Relaxed structures: Hf3Zr2N5

Biaxial strain was applied to Hf3Zr2N5 in the (001) plane. Positive strain is tensile. Indices refer to the conventional cell of the ordered crystal (C2/m). On the cubic axes of the simpler crystal in which Zr and Hf aren't told apart, (001) is of the type {311}. The atoms and the rest of the lattice relaxed, so that the only stress is the imposed one.

Hf3Zr2N5 (C2/m), +1.5% biaxial strain in the (001) plane, relaxed in PBE (VASP):
{"group": "C2/m", "cell": {"a": 10.861, "b": 3.267, "c": 7.859, "beta": 119.83}, "sites": [["Hf", "2a", 0, 0, 0], ["Hf", "4i", 0.1971, 0, 0.7962], ["N", "2c", 0, 0, 0.5], ["N", "4i", 0.1033, 0.5, 0.9048], ["N", "4i", 0.2003, 0, 0.2907], ["Zr", "4i", 0.1027, 0.5, 0.4013]]}

Hf3Zr2N5 (C2/m), +3% biaxial strain in the (001) plane, relaxed in PBE (VASP):
{"group": "C2/m", "cell": {"a": 11.022, "b": 3.315, "c": 7.82, "beta": 120.2}, "sites": [["Hf", "2a", 0, 0, 0], ["Hf", "4i", 0.1974, 0, 0.796], ["N", "2c", 0, 0, 0.5], ["N", "4i", 0.1037, 0.5, 0.9046], ["N", "4i", 0.2003, 0, 0.2907], ["Zr", "4i", 0.1027, 0.5, 0.401]]}

Hf3Zr2N5 (C2/m), +4.5% biaxial strain in the (001) plane, relaxed in PBE (VASP):
{"group": "C2/m", "cell": {"a": 11.183, "b": 3.363, "c": 7.795, "beta": 120.66}, "sites": [["Hf", "2a", 0, 0, 0], ["Hf", "4i", 0.1979, 0, 0.796], ["N", "2c", 0, 0, 0.5], ["N", "4i", 0.1041, 0.5, 0.9042], ["N", "4i", 0.2007, 0, 0.291], ["Zr", "4i", 0.1026, 0.5, 0.4003]]}

Hf3Zr2N5 (C2/m), +4.5% biaxial strain in the (001) plane, other dimensions held, relaxed in PBE (VASP):
{"group": "C2/m", "cell": {"a": 11.182, "b": 3.363, "c": 8.003, "beta": 120.66}, "sites": [["Hf", "2a", 0, 0, 0], ["Hf", "4i", 0.1974, 0, 0.7953], ["N", "2c", 0, 0, 0.5], ["N", "4i", 0.1041, 0.5, 0.9049], ["N", "4i", 0.2004, 0, 0.2893], ["Zr", "4i", 0.1033, 0.5, 0.4013]]}
